Relaxed structures: VPtSe3Te

The amount of I in a sheet of VPtSe3Te was varied, by putting it in place of one Se atom (site 3 of 3) in cells of 36, 24 and 12 atoms. In each cell the atoms and the in-plane lattice relaxed.

A sheet of VPtSe3Te, spin-polarized, relaxed in r2SCAN (our DFT code):
6
Lattice="6.0516 0 0 0 3.6705 0 0 0 16.2899" pbc="T T F"
Se 3.935 1.835 6.487
Te 0.985 0 6.68
V 3.361 0 8.109
Pt 5.854 1.835 8.141
Se 2.025 1.835 9.361
Se 5.02 0 9.785

A sheet of VPtSe3Te, spin-polarized, relaxed in PBEsol (our DFT code):
6
Lattice="5.9692 0 0 0 3.5125 0 0 0 16.2899" pbc="T T F"
Se 3.849 1.756 6.449
Te 1.036 0 6.647
V 3.35 0 8.112
Pt 5.732 1.756 8.162
Se 2.01 1.756 9.35
Se 4.914 0 9.843

A sheet of VPtSe3Te, spin-polarized, relaxed in SCAN+rVV10 (VASP):
6
Lattice="5.9758 0 0 0 3.6422 0 0 0 16.2899" pbc="T T F"
Se 3.886 1.821 6.479
Te 0.965 0 6.695
V 3.325 0 8.105
Pt 5.768 1.821 8.142
Se 1.997 1.821 9.358
Se 4.974 0 9.784

I substituting for Se (site 3 of 3) in a sheet of VPtSe3Te, 5.56% I, spin-polarized, relaxed in r2SCAN (our DFT code):
36
Lattice="6.0806 11.0263 0 -12.1612 0 0 0 0 16.2899" pbc="T T F"
Se -2.191 1.838 6.449
Se -8.204 5.512 6.464
Se -2.124 5.506 6.464
Se -2.124 9.189 6.464
Se 3.956 9.196 6.464
Te -5.076 0.015 6.644
Se -8.261 1.838 6.58
Te -5.076 3.66 6.644
Te 0.989 7.335 6.647
Te -5.092 7.367 6.647
Te -11.179 0.035 6.72
Te 0.982 3.64 6.72
V -2.711 0.003 8.089
Pt -6.259 1.838 8.131
V -2.711 3.672 8.089
V -8.738 3.761 8.121
Pt -6.265 5.514 8.112
Pt -0.206 5.519 8.132
V -2.702 7.337 8.082
V 3.379 7.365 8.082
Pt -6.287 9.183 8.132
Pt -0.185 9.187 8.112
V -2.658 10.941 8.121
Pt -0.315 1.838 8.164
Se -4.038 1.838 9.344
Se -4.042 5.515 9.327
Se 2.029 5.551 9.342
Se -4.051 9.151 9.342
Se 2.039 9.187 9.327
I -10.032 1.838 9.802
Se -7.051 3.717 9.764
Se -1.089 3.699 9.786
Se -7.129 7.35 9.762
Se -1.048 7.352 9.762
Se -0.971 10.984 9.764
Se 4.991 11.002 9.786

I substituting for Se (site 3 of 3) in a sheet of VPtSe3Te, 5.56% I, spin-polarized, relaxed in PBEsol (our DFT code):
36
Lattice="6.0142 10.5392 0 -12.0284 0 0 0 0 16.2899" pbc="T T F"
Se -2.263 1.757 6.292
Se -8.074 5.273 6.4
Se -2.06 8.779 6.4
Se -2.188 5.273 6.456
Se 3.826 8.78 6.456
Te -4.976 0.011 6.618
Se -8.23 1.757 6.63
Te -4.976 3.502 6.618
Te 1.05 6.972 6.606
Te -4.965 7.08 6.606
Te -10.981 0.05 6.719
Te 1.047 3.463 6.719
V -2.663 0.098 8.049
V -2.663 3.416 8.049
Pt -0.403 1.757 8.104
Pt -6.209 5.306 8.136
Pt -0.291 5.264 8.146
V 3.38 6.946 8.091
V -2.634 7.106 8.091
Pt -0.194 8.747 8.136
Pt -6.305 8.789 8.146
Pt -6.239 1.757 8.177
V -8.602 3.71 8.16
V -2.588 10.343 8.16
Se -3.946 5.27 9.305
Se 2.068 8.782 9.305
Se -4.017 1.757 9.36
Se 1.972 5.318 9.352
Se -4.043 8.735 9.352
Se -1.115 0.035 9.795
I -9.726 1.757 9.85
Se -1.115 3.478 9.795
Se -6.978 3.593 9.821
Se -7.108 7.037 9.831
Se -1.094 7.016 9.831
Se -0.964 10.46 9.821

I substituting for Se (site 3 of 3) in a sheet of VPtSe3Te, 8.33% I, spin-polarized, relaxed in r2SCAN (our DFT code):
24
Lattice="-6.1028 7.3614 0 -6.1028 -7.3614 0 0 0 16.2899" pbc="T T F"
Se -2.222 1.84 6.419
Se -8.228 -1.842 6.46
Se -2.125 -1.839 6.46
Te -5.108 0.004 6.64
Se -8.281 1.84 6.572
Te -5.108 3.677 6.64
Te -5.114 -3.733 6.7
Te -11.217 0.053 6.7
Pt -6.444 -5.521 8.128
V -8.83 -3.696 8.07
Pt -6.292 -1.839 8.12
V -8.766 -0.078 8.112
V -2.727 0.015 8.07
Pt -6.279 1.84 8.118
V -8.766 3.758 8.112
Pt -6.292 5.52 8.12
Se -10.166 -1.867 9.326
Se -4.063 -1.814 9.326
Se -4.055 1.84 9.328
Se -7.194 -3.675 9.758
Se -7.08 -0.035 9.756
Se -1.092 -0.006 9.758
I -10.04 1.84 9.805
Se -7.08 3.715 9.756

I substituting for Se (site 3 of 3) in a sheet of VPtSe3Te, 8.33% I, spin-polarized, relaxed in PBEsol (our DFT code):
24
Lattice="-6.045 7.0883 0 -6.045 -7.0883 0 0 0 16.2899" pbc="T T F"
Se -8.135 -1.77 6.395
Se -2.09 -1.774 6.395
Se -2.358 1.772 6.364
Te -5.011 -0.012 6.636
Se -8.225 1.772 6.622
Te -5.011 3.557 6.636
Te -4.999 -3.636 6.703
Te -11.044 0.092 6.703
V -8.724 -3.5 8.041
V -2.679 -0.045 8.041
Pt -6.516 -5.316 8.062
Pt -6.284 -1.796 8.13
V -8.653 -0.151 8.139
V -8.653 3.695 8.139
Pt -6.284 5.341 8.13
Pt -6.218 1.772 8.156
Se -10.092 -1.81 9.333
Se -4.047 -1.735 9.333
Se -3.975 1.772 9.312
Se -7.168 -3.586 9.778
Se -7.022 -0.05 9.8
Se -1.123 0.042 9.778
I -9.797 1.772 9.829
Se -7.022 3.594 9.8

I substituting for Se (site 3 of 3) in a sheet of VPtSe3Te, 16.7% I, spin-polarized, relaxed in r2SCAN (our DFT code):
12
Lattice="6.1404 3.7037 0 -6.1404 3.7037 0 0 0 16.2899" pbc="T T F"
Se -2.211 1.852 6.399
Se -2.183 5.556 6.537
Te -5.139 3.712 6.672
Te 1.002 3.696 6.672
Pt -0.313 1.852 8.079
V -2.693 3.625 8.063
V 3.447 3.783 8.063
Pt -0.191 5.556 8.115
Se 2.046 5.556 9.307
Se -1.042 3.68 9.729
Se 5.099 3.727 9.729
I 2.178 1.852 9.763

I substituting for Se (site 3 of 3) in a sheet of VPtSe3Te, 16.7% I, spin-polarized, relaxed in PBEsol (our DFT code):
12
Lattice="6.195 3.5528 0 -6.195 3.5528 0 0 0 16.2899" pbc="T T F"
Se -2.356 1.776 6.283
Se -2.259 5.329 6.611
Te 1.054 3.524 6.699
Te -5.141 3.582 6.699
Pt -0.469 1.776 7.915
V -2.717 3.378 8.1
V 3.478 3.727 8.1
Pt -0.242 5.329 8.141
Se 2.004 5.329 9.322
Se -1.005 3.415 9.7
Se 5.19 3.69 9.7
I 2.463 1.776 9.857

I substituting for Se (site 3 of 3) in a sheet of VPtSe3Te, 16.7% I, spin-polarized, relaxed in SCAN+rVV10 (VASP):
12
Lattice="6.0616 3.6731 0 -6.0616 3.6731 0 0 0 16.2899" pbc="T T F"
Se -2.186 1.837 6.393
Se -2.155 5.51 6.528
Te -5.083 3.684 6.686
Te 0.978 3.662 6.686
Pt -0.328 1.837 8.072
V -2.654 3.598 8.062
V 3.407 3.748 8.062
Pt -0.2 5.51 8.118
Se 2.015 5.51 9.31
Se -1.008 3.647 9.726
Se 5.054 3.699 9.726
I 2.161 1.837 9.76
